Relaxed structures: Pt3TaTeSe7

Sheets with different numbers of (100) layers were taken from layered Pt3TaTeSe7, stacked as in the bulk. Indices refer to the conventional cell of the ordered crystal (Pm). Each sheet stands free in vacuum, and its atoms and in-plane lattice relaxed.

A sheet of Pt3TaTeSe7 (Pm), 1 layer, relaxed in r2SCAN+D3(BJ):
12
Lattice="12.4873 0 0 0 3.6764 0 0 0 16.4399" pbc="T T F"
Se 8.259 0 6.432
Te 11.31 1.838 6.602
Se 2.13 0 6.823
Se 5.298 1.838 6.844
Pt 12.462 0 8.087
Pt 9.095 1.838 8.081
Ta 6.592 0 8.24
Pt 3.173 1.838 8.169
Se 10.316 0 9.383
Se 4.214 0 9.513
Se 1.011 1.838 9.475
Se 7.307 1.838 9.918

A sheet of Pt3TaTeSe7 (Pm), 1 layer, relaxed in rVV10:
12
Lattice="12.6926 0 0 0 3.7432 0 0 0 16.4399" pbc="T T F"
Se 8.376 0 6.383
Te 11.492 1.872 6.566
Se 2.167 0 6.795
Se 5.41 1.872 6.826
Pt 12.663 0 8.085
Pt 9.221 1.872 8.084
Ta 6.723 0 8.249
Pt 3.236 1.872 8.169
Se 10.476 0 9.41
Se 4.305 0 9.536
Se 1.026 1.872 9.501
Se 7.407 1.872 9.963

A sheet of Pt3TaTeSe7 (Pm), 2 layers, relaxed in r2SCAN+D3(BJ):
24
Lattice="12.5416 0 0 0 3.682 0 0 0 22.2405" pbc="T T F"
Se 8.317 0 6.359
Te 11.455 1.841 6.636
Se 5.292 1.841 6.821
Se 2.157 0 6.925
Pt 9.158 1.841 8.001
Ta 6.636 0 8.152
Pt 12.538 0 8.175
Pt 3.22 1.841 8.253
Se 10.337 0 9.343
Se 4.312 0 9.547
Se 1.034 1.841 9.575
Se 7.331 1.841 9.819
Te 11.418 1.841 12.293
Se 8.385 0 12.401
Se 2.258 0 12.531
Se 5.468 1.841 12.702
Pt 0.076 0 13.745
Pt 3.267 1.841 13.899
Pt 9.233 1.841 13.952
Ta 6.689 0 14.184
Se 10.515 0 15.132
Se 1.087 1.841 15.157
Se 4.261 0 15.296
Se 7.415 1.841 15.844

A sheet of Pt3TaTeSe7 (Pm), 2 layers, relaxed in rVV10:
24
Lattice="12.7867 0 0 0 3.7552 0 0 0 22.2405" pbc="T T F"
Se 8.473 0 6.314
Te 11.705 1.878 6.627
Se 5.421 1.878 6.821
Se 2.213 0 6.955
Pt 9.329 1.878 7.997
Pt 0.001 0 8.217
Ta 6.795 0 8.156
Pt 3.308 1.878 8.303
Se 10.532 0 9.38
Se 4.438 0 9.609
Se 1.053 1.878 9.656
Se 7.462 1.878 9.859
Te 11.637 1.878 12.192
Se 2.303 0 12.446
Se 8.527 0 12.386
Se 5.595 1.878 12.681
Pt 0.07 0 13.678
Pt 3.33 1.878 13.852
Pt 9.378 1.878 13.96
Ta 6.823 0 14.214
Se 10.716 0 15.117
Se 1.095 1.878 15.122
Se 4.335 0 15.288
Se 7.503 1.878 15.91
